Relaxed structures: HfZr2TiN4

In HfZr2TiN4, one N atom in 16 (next to 3 Hf and 3 Ti) was replaced by C or O. All runs used one cell of 32 atoms, in which the atoms and the lattice relaxed.

C substituting for N (next to 3 Hf and 3 Ti) in HfZr2TiN4 (R3m), 1 in 16, relaxed in PBE (VASP):
{"group": "R3m", "cell": {"a": 6.387, "c": 31.149}, "sites": [["C", "3a", 0, 0, 0.8722], ["Hf", "3a", 0, 0, 0.2468], ["Hf", "9b", 0.1676, 0.3353, 0.5803], ["N", "3a", 0, 0, 0.1287], ["N", "3a", 0, 0, 0.3764], ["N", "3a", 0, 0, 0.6223], ["N", "9b", 0, 0.5, 0.873], ["N", "9b", 0.0013, 0.5007, 0.1288], ["N", "9b", 0.1668, 0.3336, 0.7099], ["N", "9b", 0.1679, 0.3357, 0.9553], ["Ti", "3a", 0, 0, 0.4998], ["Ti", "9b", 0.007, 0.5035, 0.5], ["Zr", "3a", 0, 0, 0.753], ["Zr", "3a", 0, 0, 0.9998], ["Zr", "9b", 0.0002, 0.5001, 0.0001], ["Zr", "9b", 0.1668, 0.3336, 0.0863]]}

O substituting for N (next to 3 Hf and 3 Ti) in HfZr2TiN4 (R3m), 1 in 16, relaxed in PBE (VASP):
{"group": "R3m", "cell": {"a": 6.385, "c": 31.128}, "sites": [["Hf", "3a", 0, 0, 0.7522], ["Hf", "9b", 0.1703, 0.3406, 0.0853], ["N", "3a", 0, 0, 0.3781], ["N", "3a", 0, 0, 0.6233], ["N", "3a", 0, 0, 0.8725], ["N", "9b", 0.0032, 0.5016, 0.87], ["N", "9b", 0.1671, 0.3343, 0.4602], ["N", "9b", 0.1674, 0.3347, 0.9569], ["N", "9b", 0.1684, 0.3368, 0.7122], ["O", "3a", 0, 0, 0.1256], ["Ti", "3a", 0, 0, 0.5007], ["Ti", "9b", 0.0227, 0.5113, 0.5014], ["Zr", "3a", 0, 0, 0.0001], ["Zr", "3a", 0, 0, 0.2465], ["Zr", "9b", 0.0004, 0.5002, 0.2471], ["Zr", "9b", 0.1673, 0.3347, 0.3339]]}
